Orthorhombic Li2EuSmSi3 from first principles

The starting structure is that of Li2Sm2Ge3 (Cmcm), with the Sm on one of its sites replaced by Eu, and Ge replaced by Si.

Method
VASP relaxed the atoms and the lattice in PBE+U, with PBE PAW potentials (Li_sv, Si, Sm_3, Eu), a 520 eV cutoff, Gaussian smearing of 0.1 eV, U = 6 eV on Eu f and 4×4×3 k-points along the computed cell's own vectors. The spins are collinear and spin–orbit coupling is left out, so no moment has an orbital part. An atom's moment is the part within a sphere round it, so the atoms' moments needn't add up to the cell's. In a test, a search of spin orders like the one below ended with antiparallel spins for three in four known antiferromagnets, and with parallel ones for seven in eight ferromagnets.

Computing times, on virtual CPUs of a shared Intel Xeon server
Method | k-points | Work | Runs | Total CPU time
PBE+U (VASP) | 4×4×3 | 1 cell of 28 atoms, relaxed | 9 | 54 h
A total includes any relaxation, mostly from another method's geometry, and further runs for band edges, spin states, other properties or references, whose cells and meshes can differ.

The 4f electrons of Sm are frozen in the core, as in Sm³⁺, so no computed moment includes theirs. By Hund's rules the free ion has 0.71 μB, from spin and orbit together, and a crystal's field can lower that. The PBE+U formation energy is against the pure elements, each relaxed by the same method, and has no fitted corrections. In a test on known compounds, such values lay typically 0.05 eV per atom from measured enthalpies, and over 0.18 in one case of ten. It doesn't show whether the crystal is stable against other compounds.

Results
Property | Method and value
Net spin moment of the 28-atom cell, without the 4f electrons of Sm | PBE+U gives 0.00 μB
Formation energy | PBE+U gives −0.505 eV/atom
Volume | PBE+U gives 20.21 Å³ per atom

In PBE+U the state given has antiparallel spins that cancel, and no gap or one of under 0.1 eV. Its spins started with sizes of 7 μB on Eu. The cell was doubled to hold this order. The crystal was first relaxed from a start with parallel spins, and two other patterns of signs were then tried at that geometry. The lower lay 3 meV per atom of Eu below the first state, so it was relaxed in its turn and is the one given. The first had parallel spins, with a net moment of 28.11 μB for this cell. So small a difference leaves the true order open. The relaxation kept the symmetry of the atoms and their starting spins. Any distortions of under 0.02 Å were then averaged out.

Structure
The crystal is orthorhombic (Cmcm). Its 28-atom cell in fractional coordinates:
a, b, c = 8.122, 8.122, 9.663 Å; α, β, γ = 82.89°, 82.89°, 114.28°
Li 0.6853 0.1275 0.3745
Li 0.3147 0.8725 0.6255
Li 0.8775 0.9353 0.3745
Li 0.1225 0.0647 0.6255
Li 0.1853 0.6275 0.3745
Li 0.8147 0.3725 0.6255
Li 0.3775 0.4353 0.3745
Li 0.6225 0.5647 0.6255
Si 0.5096 0.434 0.1128
Si 0.4904 0.566 0.8872
Si 0.684 0.2596 0.1128
Si 0.316 0.7404 0.8872
Si 0.4826 0.2326 0.5696
Si 0.5174 0.7674 0.4304
Si 0.0096 0.934 0.1128
Si 0.9904 0.066 0.8872
Si 0.184 0.7596 0.1128
Si 0.816 0.2404 0.8872
Si 0.9826 0.7326 0.5696
Si 0.0174 0.2674 0.4304
Sm 0.401 0.151 0.8959
Sm 0.599 0.849 0.1041
Sm 0.901 0.651 0.8959
Sm 0.099 0.349 0.1041
Eu 0.295 0.045 0.3201
Eu 0.705 0.955 0.6799
Eu 0.795 0.545 0.3201
Eu 0.205 0.455 0.6799

Spin moments in μB, without the 4f electrons of Sm, in the same order of atoms:
PBE+U: 0.00 0.00 0.00 0.00 0.00 0.00 0.00 0.00 0.00 0.00 0.00 0.00 0.00 0.00 0.00 0.00 0.00 0.00 0.00 0.00 0.00 0.00 0.00 0.00 6.70 6.70 −6.70 −6.70